Orthorhombic Na2NiCrF7 from first principles

The starting structure is Materials Project mp-558356.

Method
VASP relaxed the atoms and the lattice in PBE+U, with PBE PAW potentials (F, Na_pv, Cr_pv, Ni_pv), a 520 eV cutoff, Gaussian smearing of 0.05 eV, U = 3.7 eV on Cr d, U = 6.2 eV on Ni d and 4×4×4 k-points along the computed cell's own vectors. r2SCAN was run once at that geometry, with no U, from the same starting spins. Its potential for Cr has the 3p shell in the core. The spins are collinear and spin–orbit coupling is left out, so no moment has an orbital part. An atom's moment is the part within a sphere round it, so the atoms' moments needn't add up to the cell's. In a test, such moments on V to Ni lay typically 0.2 to 0.4 μB from measured ordered moments. In a test, a search of spin orders like the one below ended with antiparallel spins for three in four known antiferromagnets, and with parallel ones for seven in eight ferromagnets.

Computing times, on virtual CPUs of a shared server
Method | k-points | Work | Runs | Total CPU time
PBE+U (VASP) | 4×4×4 | 1 cell of 22 atoms, relaxed | 4 | 3.1 h
r2SCAN (VASP) | 4×4×4 | 1 cell of 22 atoms, fixed geometry | 1 | 1.8 h
A total includes any relaxation, mostly from another method's geometry, and further runs for band edges, spin states, other properties or references, whose cells and meshes can differ.

The PBE+U formation energy is against the pure elements, each relaxed by the same method but with no U on Cr or Ni. It includes the fitted corrections of Wang et al. (2021) that the Materials Project uses: −0.462 eV for each F, −1.999 eV for each Cr and −2.541 eV for each Ni. In a test on known compounds, such values lay typically 0.05 eV per atom from measured enthalpies, and over 0.18 in one case of ten. It doesn't show whether the crystal is stable against other compounds.

Results
Net spin moment of the 22-atom cell: PBE+U gives 10.00 μB, r2SCAN gives 10.00 μB
Formation energy: PBE+U gives −2.886 eV/atom
Volume: PBE+U gives 12.96 Å³ per atom

In PBE+U the state given has parallel spins, and a gap at the computed k-points. Its spins started with sizes of 4 μB on Cr and 3 μB on Ni. The crystal was first relaxed from a start with parallel spins, and two other patterns of signs were then tried at that geometry. The first state is the one given. The nearest other had antiparallel spins that don't cancel, with a net moment of 4.00 μB for this cell, and lay within 1 meV per atom of Cr or Ni of it, above or below. So small a difference leaves the true order open. The relaxation kept the symmetry of the atoms and their starting spins. Any distortions of under 0.02 Å were then averaged out.

Structure
The crystal is orthorhombic, Imma (No. 74), with a = 7.285 Å, b = 10.397 Å, c = 7.530 Å. These and the sites are of the conventional cell, and the computed one has 22 atoms.

Element | Site | Position | Spin moment in PBE+U (μB) | Spin moment in r2SCAN (μB)
F | 8h | 0, 0.0909, 0.7291 | 0.00 | 0.01
F | 4e | 0, 1/4, 0.1470 | 0.04 | 0.07
F | 16j | 0.3008, 0.1157, 0.0630 | 0.02 | 0.04
Na | 4a | 0, 0, 0 | 0.00 | 0.00
Na | 4d | 1/4, 1/4, 3/4 | 0.00 | 0.00
Cr | 4b | 0, 0, 1/2 | 2.93 | 2.90
Ni | 4c | 1/4, 1/4, 1/4 | 1.84 | 1.77

Experiment
The measured lattice constant a is 7.183 Å (quoted by Cai et al., 2009; one of 2 reports), while PBE+U gives 7.285 Å. The measured lattice constant c is 7.414 Å (quoted by Cai et al., 2009; one of 2 reports), while PBE+U gives 7.530 Å. The measured lattice constant b is 10.224 Å (quoted by Cai et al., 2009; one of 2 reports), while PBE+U gives 10.397 Å.